Relaxed structures: ZnGeS3

In ZnGeS3, a fraction x of the Ge atoms was replaced by Sn. Every composition used one cell of 10 atoms with 2 of these sites, and the atoms and the lattice relaxed.

ZnGeS3 (R-3), relaxed in HSE06+D3 (VASP):
{"group": "R-3", "cell": {"a": 6.087, "c": 17.931}, "sites": [["Ge", "6c", 0, 0, 0.3353], ["S", "18f", 0.0053, 0.3743, 0.9209], ["Zn", "6c", 0, 0, 0.0882]]}

ZnGeS3 (R-3), relaxed in rev-vdW-DF2 (VASP):
{"group": "R-3", "cell": {"a": 6.143, "c": 17.749}, "sites": [["Ge", "6c", 0, 0, 0.3355], ["S", "18f", 0.0062, 0.6331, 0.9181], ["Zn", "6c", 0, 0, 0.0869]]}

ZnGeS3 (R-3), relaxed in r2SCAN+D3(BJ) (VASP):
{"group": "R-3", "cell": {"a": 6.093, "c": 17.679}, "sites": [["Ge", "6c", 0, 0, 0.3353], ["S", "18f", 0.0057, 0.6336, 0.9192], ["Zn", "6c", 0, 0, 0.0878]]}

Zn2SnGeS6 (R3), relaxed in HSE06+D3 (VASP):
{"group": "R3", "cell": {"a": 6.228, "c": 18.147}, "sites": [["Ge", "3a", 0, 0, 0.3351], ["S", "9b", 0.0113, 0.371, 0.0803], ["S", "9b", 0.0191, 0.7084, 0.2521], ["Sn", "3a", 0, 0, 0.6637], ["Zn", "3a", 0, 0, 0.0888], ["Zn", "3a", 0, 0, 0.9153]]}

Zn2SnGeS6 (R3), relaxed in rev-vdW-DF2 (VASP):
{"group": "R3", "cell": {"a": 6.282, "c": 17.892}, "sites": [["Ge", "3a", 0, 0, 0.6644], ["S", "9b", 0.0359, 0.3433, 0.2499], ["S", "9b", 0.0403, 0.683, 0.4177], ["Sn", "3a", 0, 0, 0.3369], ["Zn", "3a", 0, 0, 0.0838], ["Zn", "3a", 0, 0, 0.9122]]}

ZnSnS3 (R-3), relaxed in HSE06+D3 (VASP):
{"group": "R-3", "cell": {"a": 6.356, "c": 18.528}, "sites": [["S", "18f", 0.0058, 0.3611, 0.918], ["Sn", "6c", 0, 0, 0.3359], ["Zn", "6c", 0, 0, 0.085]]}

ZnSnS3 (R-3), relaxed in rev-vdW-DF2 (VASP):
{"group": "R-3", "cell": {"a": 6.407, "c": 18.179}, "sites": [["S", "18f", 0.0077, 0.6473, 0.9146], ["Sn", "6c", 0, 0, 0.3367], ["Zn", "6c", 0, 0, 0.0846]]}
